Relaxed structures from a DFT study of As on O's site in In2O3 (Ia-3); As relaxed off the site

They can include metastable forms, forms that only their symmetry keeps from distorting, and reference structures, such as a clean host or a free molecule. Many lattices were held, and may come from another functional.

A supercell with the defect (1 As, 32 In and 47 O atoms, charge +1), relaxed in r2SCAN:
80
Lattice="0 0 -10.1756 0 10.1756 0 10.1756 0 0" pbc="T T T"
In 5.09 10.157 -10.166
In 7.558 2.164 -10.146
In 2.623 2.906 -10.135
In 0.011 5.162 -10.139
In 2.569 7.946 -10.147
In 10.161 10.067 -10.116
O 3.695 1.348 -9.183
O 6.505 3.74 -9.213
O 1.433 6.447 -9.176
O 8.716 8.8 -9.166
O 9.21 1.424 -8.886
O 0.961 3.642 -8.902
O 6.051 6.515 -8.837
O 4.112 8.751 -8.82
O 6.403 0.955 -8.745
O 3.773 4.138 -8.742
O 8.83 6.078 -8.748
O 1.342 9.16 -8.727
In 5.099 2.55 -7.979
In 10.16 7.636 -7.953
In 7.279 5.097 -7.657
In 2.246 5.151 -7.672
In 7.918 10.146 -7.655
In 2.879 0.002 -7.642
In 10.17 2.548 -7.358
In 5.086 7.641 -7.286
O 1.341 0.988 -6.583
O 8.83 4.123 -6.587
O 6.029 3.696 -6.453
O 3.761 6.098 -6.505
O 6.398 9.193 -6.496
O 4.155 1.433 -6.434
O 1.001 6.608 -6.424
O 9.15 8.718 -6.42
O 8.648 1.342 -6.198
O 1.457 3.848 -6.211
O 6.534 6.432 -6.066
O 3.635 8.859 -6.052
In 2.653 2.348 -5.246
In 7.564 2.85 -5.199
In 0.004 5.158 -5.213
In 10.089 10.137 -5.171
In 5.127 5.139 -5.078
In 2.554 7.33 -5.068
In 7.592 7.955 -5.061
In 5.044 10.163 -5.065
O 6.468 1.333 -4.124
O 3.758 3.791 -4.139
O 8.748 6.358 -4.12
O 1.41 8.931 -4.081
O 9.321 3.518 -4.008
As 0.443 2.16 -3.917
O 3.606 1.012 -3.664
O 6.531 4.091 -3.686
O 1.338 6.075 -3.687
O 4.111 6.53 -3.735
O 6.021 8.753 -3.731
O 8.788 9.13 -3.649
In 5.09 2.548 -2.898
In 10.17 7.623 -2.891
In 2.872 5.079 -2.559
In 7.977 5.095 -2.538
In 2.262 10.095 -2.459
In 7.281 10.164 -2.541
In 5.096 7.61 -2.188
In 0.018 2.501 -1.578
O 6.03 1.408 -1.36
O 4.127 3.663 -1.364
O 6.431 6.046 -1.435
O 3.778 9.164 -1.397
O 8.769 0.874 -1.287
O 1.382 4.184 -1.312
O 9.195 6.513 -1.348
O 0.984 8.697 -1.324
O 3.659 6.414 -0.972
O 6.513 8.819 -0.965
O 8.68 3.782 -0.945
O 1.544 1.219 -0.842
In 5.093 5.09 -0.014
In 7.613 7.282 0

A supercell with the defect (1 As, 64 In and 95 O atoms, charge +1), relaxed in r2SCAN:
160
Lattice="-10.1756 -10.1756 0 -10.1756 0 -10.1756 0 -10.1756 -10.1756" pbc="T T T"
O -11.59 -11.531 -19.402
O -16.594 -16.24 -18.956
O -14.283 -13.846 -19.011
In -12.406 -10.203 -17.882
In -13.057 -15.268 -17.798
In -10.18 -7.628 -17.574
In -15.255 -12.72 -17.466
O -8.837 -9.187 -16.77
O -16.59 -14.284 -16.709
O -13.923 -11.155 -16.701
O -16.211 -18.928 -16.626
O -14.294 -16.688 -16.608
O -11.177 -11.621 -16.623
O -18.903 -16.522 -16.415
O -11.692 -8.825 -16.41
O -13.825 -13.921 -16.239
In -17.711 -18.01 -15.434
In -10.265 -10.196 -15.36
In -12.73 -17.467 -15.256
In -15.234 -15.236 -15.26
In -10.176 -15.248 -15.254
In -17.785 -13.065 -15.268
In -12.743 -12.384 -15.253
In -15.258 -10.18 -15.26
In -5.133 -10.187 -15.247
O -13.901 -19.012 -14.301
O -16.629 -16.571 -14.316
O -11.602 -13.921 -14.295
O -8.765 -11.398 -14.259
O -13.816 -8.837 -14.296
O -11.041 -6.647 -14.181
As -9.741 -8.005 -14.091
O -11.139 -16.689 -13.936
O -19.021 -14.345 -13.87
O -16.246 -13.835 -13.918
O -14.305 -11.599 -13.916
O -13.906 -16.242 -13.834
O -8.822 -14.227 -13.83
O -11.551 -11.175 -13.831
O -6.578 -9.168 -13.843
In -15.28 -17.802 -13.067
In -10.193 -12.697 -13.058
In -17.486 -15.285 -12.725
In -12.376 -15.26 -12.729
In -13.056 -10.18 -12.704
In -2.896 -10.183 -12.735
In -12.367 -5.088 -12.71
In -7.914 -10.25 -12.622
In -10.171 -17.813 -12.405
In -15.274 -12.722 -12.379
In -5.064 -12.742 -12.364
In -10.155 -7.674 -11.751
O -11.525 -19.38 -11.657
O -8.824 -16.236 -11.661
O -13.926 -14.292 -11.612
O -16.611 -11.153 -11.604
O -6.387 -11.184 -11.573
O -11.156 -13.822 -11.527
O -19.379 -11.628 -11.534
O -9.188 -11.629 -11.486
O -14.293 -8.755 -11.52
O -4.136 -8.762 -11.539
O -6.067 -6.518 -11.523
O -11.139 -3.685 -11.52
O -11.567 -9.301 -11.41
O -8.794 -6 -11.429
O -11.603 -16.605 -11.179
O -16.703 -13.929 -11.156
O -6.501 -13.932 -11.141
O -13.848 -11.524 -11.144
O -3.645 -11.528 -11.147
O -11.663 -6.401 -11.094
O -8.635 -8.945 -10.987
In -7.624 -17.473 -10.221
In -15.265 -15.253 -10.187
In -10.178 -15.268 -10.22
In -12.733 -13.067 -10.185
In -17.805 -12.38 -10.183
In -15.274 -10.188 -10.18
In -5.068 -10.184 -10.166
In -2.547 -7.968 -10.219
In -15.251 -5.098 -10.183
In -12.719 -2.892 -10.171
In -7.604 -12.405 -10.141
In -10.181 -10.277 -10.07
In -12.783 -8.021 -10.105
In -7.556 -7.264 -10.091
In -10.155 -5.013 -10.097
O -8.768 -13.924 -9.236
O -16.683 -8.826 -9.22
O -6.481 -8.837 -9.17
O -13.833 -6.434 -9.193
O -3.668 -6.434 -9.23
O -11.642 -11.545 -9.147
O -8.717 -3.725 -9.148
O -9.197 -16.694 -8.927
O -0.973 -8.758 -8.921
O -11.521 -14.299 -8.779
O -14.305 -13.829 -8.837
O -16.241 -11.603 -8.829
O -6.051 -11.602 -8.826
O -3.744 -9.197 -8.781
O -11.14 -8.751 -8.791
O -9.208 -6.521 -8.796
O -8.839 -0.969 -8.781
O -8.819 -11.197 -8.697
O -13.945 -9.229 -8.714
O -6.407 -6.035 -8.712
O -11.516 -4.094 -8.722
In -10.207 -12.739 -7.967
In -15.266 -7.621 -7.984
In -5.068 -7.638 -7.973
In -10.155 -2.522 -7.966
In -7.942 -15.217 -7.718
In -17.477 -10.174 -7.666
In -2.899 -5.076 -7.671
In -12.397 -10.178 -7.582
In -7.279 -10.177 -7.61
In -7.962 -5.079 -7.586
In -5.094 -2.537 -7.286
In -10.173 -7.633 -7.249
O -1.345 -6.053 -6.599
O -9.171 -13.775 -6.458
O -13.945 -11.151 -6.488
O -8.826 -9.204 -6.507
O -4.14 -6.481 -6.456
O -11.516 -6.061 -6.509
O -6.429 -4.088 -6.489
O -11.164 -11.618 -6.408
O -6.041 -8.743 -6.419
O -9.203 -3.632 -6.403
O -6.507 -11.514 -6.053
O -3.651 -3.743 -6.065
O -6.544 -1.324 -6.059
O -11.609 -8.844 -6.021
O -8.738 -6.418 -6.026
In -10.169 -15.204 -5.227
In -2.599 -7.324 -5.213
In -12.732 -12.39 -5.073
In -10.17 -10.197 -5.081
In -7.616 -7.973 -5.079
In -5.072 -5.065 -5.083
In -7.639 -2.845 -5.067
O -8.747 -11.544 -4.116
O -6.47 -6.423 -4.124
O -1.424 -3.815 -4.12
O -9.197 -8.767 -3.76
O -11.528 -11.196 -3.656
O -6.42 -9.199 -3.656
O -3.654 -6.078 -3.69
O -6.05 -3.65 -3.739
O -4.139 -1.425 -3.738
In -10.16 -12.752 -2.898
In -5.063 -7.633 -2.898
In -7.968 -10.187 -2.557
In -7.279 -5.08 -2.558
O -6.037 -6.513 -1.364
O -3.731 -4.132 -1.429
O -8.744 -8.843 -1.004
In -10.178 -10.182 -0.046

A supercell with the defect (1 As, 32 In and 47 O atoms, charge +1), relaxed in HSE06:
80
Lattice="0 0 -10.1514 0 10.1514 0 10.1514 0 0" pbc="T T T"
In 7.547 2.156 -10.127
In 2.621 2.899 -10.113
In 0.017 5.147 -10.119
In 2.568 7.924 -10.122
In 10.142 10.043 -10.094
In 5.084 10.131 -10.143
O 3.691 1.344 -9.162
O 6.494 3.728 -9.195
O 1.436 6.427 -9.153
O 8.701 8.779 -9.143
O 9.192 1.42 -8.869
O 0.964 3.631 -8.885
O 6.044 6.496 -8.816
O 4.105 8.73 -8.799
O 6.393 0.954 -8.728
O 3.768 4.124 -8.726
O 8.814 6.065 -8.735
O 1.344 9.134 -8.711
In 5.091 2.542 -7.964
In 10.141 7.617 -7.938
In 2.245 5.135 -7.655
In 2.876 0.001 -7.624
In 7.266 5.084 -7.643
In 7.904 10.122 -7.639
In 10.15 2.54 -7.344
In 5.078 7.621 -7.269
O 1.339 0.985 -6.573
O 8.813 4.113 -6.582
O 3.756 6.085 -6.492
O 6.387 9.167 -6.483
O 4.144 1.431 -6.42
O 6.022 3.686 -6.442
O 1.003 6.59 -6.411
O 9.133 8.696 -6.407
O 8.63 1.339 -6.19
O 1.458 3.837 -6.2
O 6.52 6.415 -6.053
O 3.631 8.837 -6.039
In 2.648 2.339 -5.23
In 7.549 2.842 -5.194
In 0.008 5.145 -5.206
In 10.068 10.108 -5.163
In 5.119 5.124 -5.07
In 2.552 7.31 -5.058
In 7.578 7.935 -5.052
In 5.037 10.138 -5.056
O 6.455 1.33 -4.115
O 3.756 3.779 -4.129
O 8.733 6.338 -4.109
O 1.411 8.91 -4.068
O 9.31 3.497 -4.029
As 0.439 2.149 -3.92
O 3.603 1.006 -3.654
O 6.522 4.079 -3.681
O 1.341 6.063 -3.681
O 4.105 6.512 -3.729
O 6.013 8.732 -3.724
O 8.77 9.1 -3.643
In 5.084 2.539 -2.893
In 0 7.602 -2.885
In 2.872 5.066 -2.555
In 7.955 5.088 -2.532
In 2.266 10.063 -2.452
In 7.269 10.137 -2.537
In 5.089 7.591 -2.185
In 0.027 2.492 -1.585
O 6.024 1.401 -1.36
O 4.122 3.653 -1.363
O 6.419 6.035 -1.43
O 3.775 9.136 -1.391
O 8.756 0.872 -1.287
O 1.386 4.169 -1.31
O 9.176 6.495 -1.347
O 0.989 8.674 -1.321
O 8.671 3.767 -0.959
O 3.656 6.398 -0.972
O 6.501 8.796 -0.966
O 1.543 1.216 -0.852
In 5.085 5.077 -0.015
In 7.6 7.265 -0.001

A supercell with the defect (1 As, 32 In and 47 O atoms, charge +1), relaxed in PBEsol:
80
Lattice="0 0 -10.1698 0 10.1698 0 10.1698 0 0" pbc="T T T"
In 5.092 10.15 -10.164
In 7.561 2.158 -10.142
In 2.624 2.905 -10.133
In 0.015 5.152 -10.136
In 2.571 7.942 -10.146
In 10.161 10.062 -10.112
O 3.698 1.346 -9.181
O 6.505 3.736 -9.211
O 1.434 6.442 -9.175
O 8.715 8.792 -9.162
O 9.209 1.418 -8.878
O 0.968 3.639 -8.895
O 6.053 6.508 -8.835
O 4.113 8.746 -8.819
O 6.404 0.953 -8.743
O 3.776 4.134 -8.741
O 8.829 6.073 -8.749
O 1.347 9.151 -8.726
In 5.102 2.548 -7.982
In 10.158 7.629 -7.955
In 2.246 5.146 -7.671
In 7.278 5.092 -7.657
In 7.921 10.14 -7.652
In 2.884 0 -7.641
In 0.001 2.543 -7.35
In 5.087 7.635 -7.284
O 1.349 0.984 -6.573
O 8.829 4.117 -6.585
O 6.031 3.695 -6.453
O 3.762 6.092 -6.502
O 6.4 9.186 -6.492
O 4.162 1.426 -6.437
O 1.007 6.599 -6.426
O 9.148 8.711 -6.421
O 8.657 1.34 -6.19
O 1.457 3.841 -6.207
O 6.534 6.428 -6.069
O 3.64 8.851 -6.055
In 2.665 2.343 -5.251
In 7.564 2.849 -5.199
In 0.005 5.156 -5.213
In 10.09 10.124 -5.169
In 5.131 5.136 -5.077
In 2.559 7.321 -5.069
In 7.591 7.951 -5.061
In 5.046 10.153 -5.065
O 6.466 1.332 -4.123
O 3.762 3.786 -4.137
O 8.747 6.356 -4.117
O 1.413 8.92 -4.08
O 9.311 3.524 -4.006
As 0.453 2.162 -3.934
O 3.607 1.013 -3.67
O 6.529 4.086 -3.687
O 1.342 6.071 -3.691
O 4.113 6.522 -3.736
O 6.023 8.748 -3.731
O 8.789 9.125 -3.651
In 5.092 2.545 -2.899
In -0.001 7.615 -2.892
In 2.876 5.074 -2.562
In 7.98 5.088 -2.538
In 2.261 10.09 -2.462
In 7.279 10.156 -2.543
In 5.097 7.603 -2.188
In 0.021 2.494 -1.591
O 6.033 1.404 -1.362
O 4.127 3.661 -1.366
O 6.433 6.041 -1.436
O 9.194 6.503 -1.35
O 3.779 9.156 -1.399
O 8.768 0.872 -1.289
O 1.386 4.175 -1.317
O 0.986 8.694 -1.326
O 3.662 6.409 -0.977
O 6.512 8.812 -0.969
O 8.682 3.776 -0.943
O 1.55 1.215 -0.844
In 5.094 5.086 -0.017
In 7.614 7.274 -0.004
